Relaxed structures: LiHfZr2

Hydrostatic pressure was applied to LiHfZr2. The atoms and the lattice relaxed at each pressure.

LiHfZr2 (Pmm2), at 1.5 GPa, relaxed in PBEsol (VASP):
{"group": "Pmm2", "cell": {"a": 3.004, "b": 5.0, "c": 5.449}, "sites": [["Hf", "1b", 0, 0.5, 0.6588], ["Li", "1d", 0.5, 0.5, 0.1751], ["Zr", "1a", 0, 0, 0.9983], ["Zr", "1c", 0.5, 0, 0.5012]]}

LiHfZr2 (Pmm2), at 3 GPa, relaxed in PBEsol (VASP):
{"group": "Pmm2", "cell": {"a": 2.991, "b": 4.97, "c": 5.404}, "sites": [["Hf", "1b", 0, 0.5, 0.6581], ["Li", "1d", 0.5, 0.5, 0.1739], ["Zr", "1a", 0, 0, 0.0005], ["Zr", "1c", 0.5, 0, 0.5008]]}

LiHfZr2 (Pmm2), at 4.5 GPa, relaxed in PBEsol (VASP):
{"group": "Pmm2", "cell": {"a": 2.977, "b": 4.943, "c": 5.363}, "sites": [["Hf", "1b", 0, 0.5, 0.6575], ["Li", "1d", 0.5, 0.5, 0.1729], ["Zr", "1a", 0, 0, 0.0023], ["Zr", "1c", 0.5, 0, 0.5006]]}

LiHfZr2 (Pmm2), at 6 GPa, relaxed in PBEsol (VASP):
{"group": "Pmm2", "cell": {"a": 2.965, "b": 4.918, "c": 5.324}, "sites": [["Hf", "1b", 0, 0.5, 0.6569], ["Li", "1d", 0.5, 0.5, 0.1719], ["Zr", "1a", 0, 0, 0.004], ["Zr", "1c", 0.5, 0, 0.5006]]}
